Relaxed structures: Sn2PtS4Se2

In Sn2PtS4Se2, one Se atom in 8 (next to 3 Pt) was replaced by As, Te or Bi. All runs used one cell of 36 atoms, in which the atoms and the lattice relaxed.

As substituting for Se (next to 3 Pt) in Sn2PtS4Se2 (P3m1), 1 in 8, spin-polarized, relaxed in PBE+D3(BJ) (VASP):
{"group": "P3m1", "cell": {"a": 7.436, "c": 16.14}, "sites": [["As", "1a", 0, 0, 0.2589], ["Pt", "1c", "2/3", "1/3", 0.3359], ["Pt", "3d", 0.1668, 0.3336, 0.3356], ["S", "1a", 0, 0, 0.5587], ["S", "1b", "1/3", "2/3", 0.1102], ["S", "1b", "1/3", "2/3", 0.414], ["S", "1b", "1/3", "2/3", 0.7397], ["S", "3d", 0.3279, 0.1639, 0.1122], ["S", "3d", 0.3302, 0.1651, 0.4057], ["S", "3d", 0.3312, 0.1656, 0.7403], ["S", "3d", 0.5008, 0.0015, 0.5592], ["Se", "1a", 0, 0, 0.9185], ["Se", "3d", 0.0016, 0.5008, 0.2577], ["Se", "3d", 0.5004, 0.0009, 0.9194], ["Sn", "1c", "2/3", "1/3", 0.0214], ["Sn", "1c", "2/3", "1/3", 0.6502], ["Sn", "3d", 0.1665, 0.3329, 0.0189], ["Sn", "3d", 0.1667, 0.3334, 0.6486]]}

Te substituting for Se (next to 3 Pt) in Sn2PtS4Se2 (P3m1), 1 in 8, relaxed in PBE+D3(BJ) (VASP):
{"group": "P3m1", "cell": {"a": 7.423, "c": 16.539}, "sites": [["Pt", "1c", "2/3", "1/3", 0.3421], ["Pt", "3d", 0.1685, 0.337, 0.3428], ["S", "1a", 0, 0, 0.5624], ["S", "1b", "1/3", "2/3", 0.1032], ["S", "1b", "1/3", "2/3", 0.4183], ["S", "1b", "1/3", "2/3", 0.7391], ["S", "3d", 0.3319, 0.166, 0.7398], ["S", "3d", 0.3325, 0.1663, 0.412], ["S", "3d", 0.3372, 0.1686, 0.1021], ["S", "3d", 0.5007, 0.0015, 0.5628], ["Se", "1a", 0, 0, 0.9156], ["Se", "3d", 0.0011, 0.5006, 0.2646], ["Se", "3d", 0.0036, 0.5018, 0.9141], ["Sn", "1c", "2/3", "1/3", 0.0097], ["Sn", "1c", "2/3", "1/3", 0.6514], ["Sn", "3d", 0.1667, 0.3334, 0.6502], ["Sn", "3d", 0.1669, 0.3337, 0.0134], ["Te", "1a", 0, 0, 0.2531]]}

Bi substituting for Se (next to 3 Pt) in Sn2PtS4Se2 (P3m1), 1 in 8, spin-polarized, relaxed in PBE+D3(BJ) (VASP):
{"group": "P3m1", "cell": {"a": 7.454, "c": 16.382}, "sites": [["Bi", "1a", 0, 0, 0.2445], ["Pt", "1c", "2/3", "1/3", 0.344], ["Pt", "3d", 0.1696, 0.3391, 0.3464], ["S", "1a", 0, 0, 0.5594], ["S", "1b", "1/3", "2/3", 0.1048], ["S", "1b", "1/3", "2/3", 0.4264], ["S", "1b", "1/3", "2/3", 0.7372], ["S", "3d", 0.329, 0.1645, 0.4115], ["S", "3d", 0.3311, 0.1655, 0.738], ["S", "3d", 0.3365, 0.1682, 0.104], ["S", "3d", 0.5005, 0.0011, 0.5598], ["Se", "1a", 0, 0, 0.9158], ["Se", "3d", 0.0037, 0.5019, 0.2679], ["Se", "3d", 0.0042, 0.5021, 0.9138], ["Sn", "1c", "2/3", "1/3", 0.0092], ["Sn", "1c", "2/3", "1/3", 0.6495], ["Sn", "3d", 0.1667, 0.3335, 0.6478], ["Sn", "3d", 0.167, 0.3341, 0.0139]]}
